Relaxed structures: ZnIn2S4

The Zn and In atoms of ZnIn2S4 were arranged in different patterns on the sites that they share. All patterns used one cell of 14 atoms with 6 of these sites, and the atoms and the lattice relaxed.

ZnIn2S4 (C2), relaxed in r2SCAN (VASP):
{"group": "C2", "cell": {"a": 7.774, "b": 11.195, "c": 5.495, "beta": 134.97}, "sites": [["In", "2a", 0, 0.4998, 0], ["In", "2b", 0, 0.75, 0.5], ["S", "4c", 0.2248, 0.1273, 0.4795], ["S", "4c", 0.2457, 0.3726, 0.9701], ["Zn", "2a", 0, 0.0003, 0]]}

ZnIn2S4 (C2), relaxed in PBEsol (GPAW):
{"group": "C2", "cell": {"a": 7.683, "b": 11.057, "c": 5.433, "beta": 134.98}, "sites": [["In", "2a", 0, 0.5, 0], ["In", "2b", 0, 0.25, 0.5], ["S", "4c", 0.2182, 0.8704, 0.4779], ["S", "4c", 0.2405, 0.6296, 0.9587], ["Zn", "2a", 0, 0, 0]]}

ZnIn2S4 (Fmm2), relaxed in r2SCAN (VASP):
{"group": "Fmm2", "cell": {"a": 7.901, "b": 7.904, "c": 10.88}, "sites": [["In", "8b", 0.25, 0.25, 0], ["S", "8c", 0, 0.2473, 0.6376], ["S", "8d", 0.2475, 0, 0.8625], ["Zn", "4a", 0, 0, 0.2497]]}

ZnIn2S4 (Fmm2), relaxed in PBEsol (GPAW):
{"group": "Fmm2", "cell": {"a": 7.815, "b": 7.817, "c": 10.745}, "sites": [["In", "8b", 0.25, 0.25, 0.5], ["S", "8c", 0, 0.2426, 0.1406], ["S", "8d", 0.2426, 0, 0.3595], ["Zn", "4a", 0, 0, 0.75]]}

ZnIn2S4 (Ama2), relaxed in PBEsol (GPAW):
{"group": "Ama2", "cell": {"a": 7.696, "b": 7.68, "c": 11.068}, "sites": [["In", "4a", 0, 0, 0.5022], ["In", "4b", 0.25, 0.2381, 0.7506], ["S", "4b", 0.25, 0.0242, 0.361], ["S", "4b", 0.25, 0.4825, 0.3804], ["S", "8c", 0.0196, 0.2395, 0.1295], ["Zn", "4a", 0, 0, 0.9969]]}

ZnIn2S4 (Aem2), relaxed in PBEsol (GPAW):
{"group": "Aem2", "cell": {"a": 7.681, "b": 7.696, "c": 11.037}, "sites": [["In", "4b", 0.5, 0, 0.4972], ["In", "4c", 0.23, 0.25, 0.7501], ["S", "4c", 0.0241, 0.25, 0.1195], ["S", "4c", 0.4825, 0.25, 0.1394], ["S", "8d", 0.2383, 0.0212, 0.3701], ["Zn", "4a", 0, 0, 0.0036]]}
